Relaxed structures: MgMnAu14

One point defect at a time was put into MgMnAu14: Au vacancy (site 2 of 5); H interstitial. The perfect cell has 32 atoms. Its lattice was held, and the atoms relaxed.

MgMnAu14 (P4/mmm), spin-polarized, relaxed in r2SCAN:
{"group": "P4/mmm", "cell": {"a": 5.829, "c": 8.176}, "sites": [["Au", "1b", 0, 0, 0.5], ["Au", "1d", 0.5, 0.5, 0.5], ["Au", "2e", 0, 0.5, 0.5], ["Au", "2f", 0, 0.5, 0], ["Au", "8r", 0.2505, 0.2505, 0.2443], ["Mg", "1a", 0, 0, 0], ["Mn", "1c", 0.5, 0.5, 0]]}

MgMnAu14 (P4/mmm), spin-polarized, relaxed in PBEsol:
{"group": "P4/mmm", "cell": {"a": 5.767, "c": 8.102}, "sites": [["Au", "1b", 0, 0, 0.5], ["Au", "1d", 0.5, 0.5, 0.5], ["Au", "2e", 0, 0.5, 0.5], ["Au", "2f", 0, 0.5, 0], ["Au", "8r", 0.251, 0.251, 0.2447], ["Mg", "1a", 0, 0, 0], ["Mn", "1c", 0.5, 0.5, 0]]}

A neutral Au vacancy (site 2 of 5) in MgMnAu14 (P4/mmm), 32-atom cell, spin-polarized, relaxed in r2SCAN:
{"group": "I4/mmm", "cell": {"a": 8.243, "c": 16.353}, "sites": [["Au", "2a", 0, 0, 0], ["Au", "4c", 0, 0.5, 0], ["Au", "8f", 0.25, 0.25, 0.25], ["Au", "8h", 0.2447, 0.2447, 0.5], ["Au", "16n", 0, 0.2448, 0.3746], ["Au", "16n", 0, 0.2501, 0.1274], ["Mg", "4d", 0, 0.5, 0.25], ["Mn", "4e", 0, 0, 0.2503]]}

A neutral Au vacancy (site 2 of 5) in MgMnAu14 (P4/mmm), 32-atom cell, spin-polarized, relaxed in PBEsol:
{"group": "I4/mmm", "cell": {"a": 8.156, "c": 16.204}, "sites": [["Au", "2a", 0, 0, 0], ["Au", "4c", 0, 0.5, 0], ["Au", "8f", 0.25, 0.25, 0.25], ["Au", "8h", 0.2451, 0.2451, 0.5], ["Au", "16n", 0, 0.2446, 0.3746], ["Au", "16n", 0, 0.2495, 0.127], ["Mg", "4d", 0, 0.5, 0.25], ["Mn", "4e", 0, 0, 0.2503]]}

A neutral H interstitial in MgMnAu14 (P4/mmm), 32-atom cell, spin-polarized, relaxed in r2SCAN:
{"group": "Imm2", "cell": {"a": 8.243, "b": 16.353, "c": 8.243}, "sites": [["Au", "2a", 0, 0, 0.0079], ["Au", "2a", 0, 0, 0.4917], ["Au", "2b", 0, 0.5, 0.4997], ["Au", "2b", 0, 0.5, 0.9975], ["Au", "4c", 0.2458, 0.5, 0.2464], ["Au", "4c", 0.2484, 0.5, 0.7492], ["Au", "4d", 0, 0.1287, 0.2495], ["Au", "4d", 0, 0.1316, 0.7454], ["Au", "4d", 0, 0.3718, 0.7489], ["Au", "4d", 0, 0.372, 0.2494], ["Au", "8e", 0.2484, 0.3717, 0.499], ["Au", "8e", 0.2487, 0.2499, 0.2494], ["Au", "8e", 0.2499, 0.3719, 0.9986], ["H", "2a", 0, 0, 0.7925], ["Mg", "4d", 0, 0.2499, 0.9992], ["Mn", "4d", 0, 0.2504, 0.4985]]}

A neutral H interstitial in MgMnAu14 (P4/mmm), 32-atom cell, spin-polarized, relaxed in PBEsol:
{"group": "Imm2", "cell": {"a": 8.156, "b": 16.204, "c": 8.156}, "sites": [["Au", "2a", 0, 0, 0.0063], ["Au", "2a", 0, 0, 0.4939], ["Au", "2b", 0, 0.5, 0.5003], ["Au", "2b", 0, 0.5, 0.9978], ["Au", "4c", 0.2457, 0.5, 0.2477], ["Au", "4c", 0.2487, 0.5, 0.7496], ["Au", "4d", 0, 0.1282, 0.2506], ["Au", "4d", 0, 0.131, 0.746], ["Au", "4d", 0, 0.3719, 0.7482], ["Au", "4d", 0, 0.3721, 0.2503], ["Au", "8e", 0.2484, 0.372, 0.4993], ["Au", "8e", 0.249, 0.2498, 0.2494], ["Au", "8e", 0.2497, 0.128, 0.4988], ["H", "2a", 0, 0, 0.7807], ["Mg", "4d", 0, 0.25, 0.9996], ["Mn", "4d", 0, 0.2503, 0.4987]]}
